Crystal record: Na2AlGaS4 (I-4)

This crystal was built from AgGaS2 (Cc) by replacing 50% of the Ga by Al in an ordered pattern, then replacing Ag by Na.

Structure relaxed by r2SCAN in our DFT code. Relaxed separately: the hybrid HSE06 (VASP) and PBEsol (our DFT code).

Computing times, on virtual CPUs of a shared AMD EPYC server
Method | k-points | One run
r2SCAN (our DFT code) | 5×5×5 | 31 s on 1 CPU
PBEsol (our DFT code) | 5×5×5 | 22 s on 1 CPU
r2SCAN+rVV10 (VASP) | 5×5×5 | not given
OFR2 (VASP) | 5×5×5 | not given
DD-RSH-CAM (VASP) | 3×3×3 | not given
HSE06 (VASP) | 3×3×3 | not given
One run is the wall time to compute the 8-atom cell from scratch, at fixed geometry with those k-points, plus any analysis of its bands, orbitals and charges, which differs between methods. One run of DD-RSH-CAM (VASP) leaves out the run for its permittivity. Semilocal runs correct the energies, forces and stresses of HSE06 (VASP) for a coarse k-mesh, and a single run's time leaves them out.

The cell's proportions changed by 31% as it relaxed. The formation energy's elemental references include the S8 molecule. The HSE06 k-mesh is coarse, which can put its gap about 0.05 eV off.

Band gap (eV): r2SCAN gives 3.80, HSE06 gives 4.32, PBEsol gives 3.05
Formation energy (eV/atom): r2SCAN gives −1.297, HSE06 gives −1.202, PBEsol gives −1.098
Volume per atom (Å³): r2SCAN gives 22.61, HSE06 gives 22.84, PBEsol gives 22.36
Mean static permittivity: r2SCAN gives 7.6, PBEsol gives 8.2
Bulk modulus (GPa): PBEsol gives 36
Harmonic-mean electron mass (m_e): r2SCAN gives 0.319, HSE06 gives 0.299, PBEsol gives 0.286

In r2SCAN the gap is direct; the valence edge is mainly S p; the conduction edge is mainly Na s and S s.

At 0 K, r2SCAN finds no imaginary vibration at the zone centre.

The crystal is tetragonal (I-4). Its primitive cell in fractional coordinates:
a, b, c = 6.306, 6.306, 6.37 Å; α, β, γ = 119.66°, 119.66°, 90°
S 0.6957 0.5099 0.2534
S 0.5066 0.6912 0.7446
S 0.0055 0.3209 0.7446
S 0.3253 0.0111 0.2534
Al 0.6333 0.3833 0.499
Ga 0.3833 0.6333 0.999
Na 0.8833 0.1333 0.999
Na 0.1333 0.8833 0.499

Na has 4 S at 2.77 to 2.78 Å; Al has 4 S at 2.26 Å; Ga has 4 S at 2.28 Å.